Relaxed structures: WMo2O8

In WMo2O8, every W atom was replaced by Cr or Ta. Each began in the structure of WMo2O8, and the atoms and the lattice relaxed within its symmetry.

CrMo2O8 (P-3m1), spin-polarized, relaxed in rev-vdW-DF2 (VASP):
{"group": "P-3m1", "cell": {"a": 5.581, "c": 5.946}, "sites": [["Cr", "1a", 0, 0, 0], ["Mo", "2d", "1/3", "2/3", 0.2836], ["O", "2d", "1/3", "2/3", 0.5734], ["O", "6i", 0.1586, 0.3172, 0.1818]]}

TaMo2O8 (P-3m1), unstable to distortion according to a learned potential, relaxed in rev-vdW-DF2 (VASP):
{"group": "P-3m1", "cell": {"a": 5.765, "c": 6.053}, "sites": [["Mo", "2d", "1/3", "2/3", 0.2951], ["O", "2d", "1/3", "2/3", 0.579], ["O", "6i", 0.1634, 0.3269, 0.1871], ["Ta", "1a", 0, 0, 0]]}

CrMo2O8 (P-3m1), held on the lattice of WMo2O8, spin-polarized, relaxed in r2SCAN+rVV10 (VASP):
{"group": "P-3m1", "cell": {"a": 5.651, "c": 5.989}, "sites": [["Cr", "1a", 0, 0, 0], ["Mo", "2d", "1/3", "2/3", 0.2757], ["O", "2d", "1/3", "2/3", 0.5613], ["O", "6i", 0.16, 0.3199, 0.1785]]}

CrMo2O8 (P-3m1), held on the lattice of WMo2O8, spin-polarized, relaxed in rev-vdW-DF2 (VASP):
{"group": "P-3m1", "cell": {"a": 5.681, "c": 6.128}, "sites": [["Cr", "1a", 0, 0, 0], ["Mo", "2d", "1/3", "2/3", 0.269], ["O", "2d", "1/3", "2/3", 0.5492], ["O", "6i", 0.1597, 0.3194, 0.1736]]}
